Relaxed structures: HfMoCN

In HfMoCN, one Hf atom in 9 was replaced by Ti or Zr. All runs used one cell of 36 atoms, in which the atoms and the lattice relaxed.

Ti substituting for Hf in HfMoCN (P3m1), 1 in 9, relaxed in r2SCAN:
{"group": "R3m", "cell": {"a": 8.944, "c": 17.224}, "sites": [["C", "9b", 0.2193, 0.1096, 0.5502], ["C", "9b", 0.2213, 0.1106, 0.882], ["C", "9b", 0.222, 0.444, 0.8829], ["Hf", "3a", 0, 0, 0.3062], ["Hf", "3a", 0, 0, 0.9719], ["Hf", "18c", 0.0033, 0.3364, 0.3058], ["Mo", "3a", 0, 0, 0.1399], ["Mo", "3a", 0, 0, 0.4745], ["Mo", "3a", 0, 0, 0.8048], ["Mo", "18c", 0.0004, 0.3336, 0.4731], ["N", "9b", 0.2199, 0.11, 0.7264], ["N", "9b", 0.2218, 0.1109, 0.0609], ["N", "9b", 0.2222, 0.1111, 0.3944], ["Ti", "3a", 0, 0, 0.6385]]}

Ti substituting for Hf in HfMoCN (P3m1), 1 in 9, relaxed in PBEsol:
{"group": "R3m", "cell": {"a": 8.881, "c": 17.147}, "sites": [["C", "9b", 0.2189, 0.1094, 0.5502], ["C", "9b", 0.2214, 0.1107, 0.8819], ["C", "9b", 0.222, 0.444, 0.8828], ["Hf", "3a", 0, 0, 0.3062], ["Hf", "3a", 0, 0, 0.972], ["Hf", "18c", 0.0029, 0.3362, 0.3058], ["Mo", "3a", 0, 0, 0.1397], ["Mo", "3a", 0, 0, 0.4741], ["Mo", "3a", 0, 0, 0.8046], ["Mo", "18c", 0.0004, 0.3336, 0.4729], ["N", "9b", 0.2196, 0.1098, 0.7266], ["N", "9b", 0.2219, 0.1109, 0.0613], ["N", "9b", 0.2221, 0.1111, 0.3947], ["Ti", "3a", 0, 0, 0.6387]]}
